Relaxed structures: TaNbGa6

Biaxial strain was applied to TaNbGa6 in the (001) plane. Positive strain is tensile. The atoms and the rest of the lattice relaxed, so that the only stress is the imposed one.

TaNbGa6 (P4/mmm), -1.5% biaxial strain in the (001) plane, relaxed in r2SCAN (VASP):
{"group": "P4/mmm", "cell": {"a": 3.733, "c": 8.747}, "sites": [["Ga", "1b", 0, 0, 0.5], ["Ga", "1c", 0.5, 0.5, 0], ["Ga", "4i", 0, 0.5, 0.2496], ["Nb", "1d", 0.5, 0.5, 0.5], ["Ta", "1a", 0, 0, 0]]}

TaNbGa6 (P4/mmm), -1.5% biaxial strain in the (001) plane, relaxed in PBEsol (GPAW):
{"group": "P4/mmm", "cell": {"a": 3.728, "c": 8.734}, "sites": [["Ga", "1b", 0, 0, 0.5], ["Ga", "1c", 0.5, 0.5, 0], ["Ga", "4i", 0, 0.5, 0.2501], ["Nb", "1d", 0.5, 0.5, 0.5], ["Ta", "1a", 0, 0, 0]]}

TaNbGa6 (P4/mmm), +1.5% biaxial strain in the (001) plane, relaxed in r2SCAN (VASP):
{"group": "P4/mmm", "cell": {"a": 3.846, "c": 8.633}, "sites": [["Ga", "1b", 0, 0, 0.5], ["Ga", "1c", 0.5, 0.5, 0], ["Ga", "4i", 0, 0.5, 0.2494], ["Nb", "1d", 0.5, 0.5, 0.5], ["Ta", "1a", 0, 0, 0]]}

TaNbGa6 (P4/mmm), +1.5% biaxial strain in the (001) plane, relaxed in PBEsol (GPAW):
{"group": "P4/mmm", "cell": {"a": 3.842, "c": 8.613}, "sites": [["Ga", "1b", 0, 0, 0.5], ["Ga", "1c", 0.5, 0.5, 0], ["Ga", "4i", 0, 0.5, 0.2499], ["Nb", "1d", 0.5, 0.5, 0.5], ["Ta", "1a", 0, 0, 0]]}

TaNbGa6 (P4/mmm), +3% biaxial strain in the (001) plane, relaxed in r2SCAN (VASP):
{"group": "P4/mmm", "cell": {"a": 3.903, "c": 8.577}, "sites": [["Ga", "1b", 0, 0, 0.5], ["Ga", "1c", 0.5, 0.5, 0], ["Ga", "4i", 0, 0.5, 0.2493], ["Nb", "1d", 0.5, 0.5, 0.5], ["Ta", "1a", 0, 0, 0]]}

TaNbGa6 (P4/mmm), +3% biaxial strain in the (001) plane, relaxed in PBEsol (GPAW):
{"group": "P4/mmm", "cell": {"a": 3.899, "c": 8.551}, "sites": [["Ga", "1b", 0, 0, 0.5], ["Ga", "1c", 0.5, 0.5, 0], ["Ga", "4i", 0, 0.5, 0.2497], ["Nb", "1d", 0.5, 0.5, 0.5], ["Ta", "1a", 0, 0, 0]]}

TaNbGa6 (P4/mmm), +3% biaxial strain in the (001) plane, other dimensions held, relaxed in r2SCAN (VASP):
{"group": "P4/mmm", "cell": {"a": 3.903, "c": 8.689}, "sites": [["Ga", "1b", 0, 0, 0.5], ["Ga", "1c", 0.5, 0.5, 0], ["Ga", "4i", 0, 0.5, 0.2492], ["Nb", "1d", 0.5, 0.5, 0.5], ["Ta", "1a", 0, 0, 0]]}

TaNbGa6 (P4/mmm), +3% biaxial strain in the (001) plane, other dimensions held, relaxed in PBEsol (GPAW):
{"group": "P4/mmm", "cell": {"a": 3.899, "c": 8.674}, "sites": [["Ga", "1b", 0, 0, 0.5], ["Ga", "1c", 0.5, 0.5, 0], ["Ga", "4i", 0, 0.5, 0.2497], ["Nb", "1d", 0.5, 0.5, 0.5], ["Ta", "1a", 0, 0, 0]]}
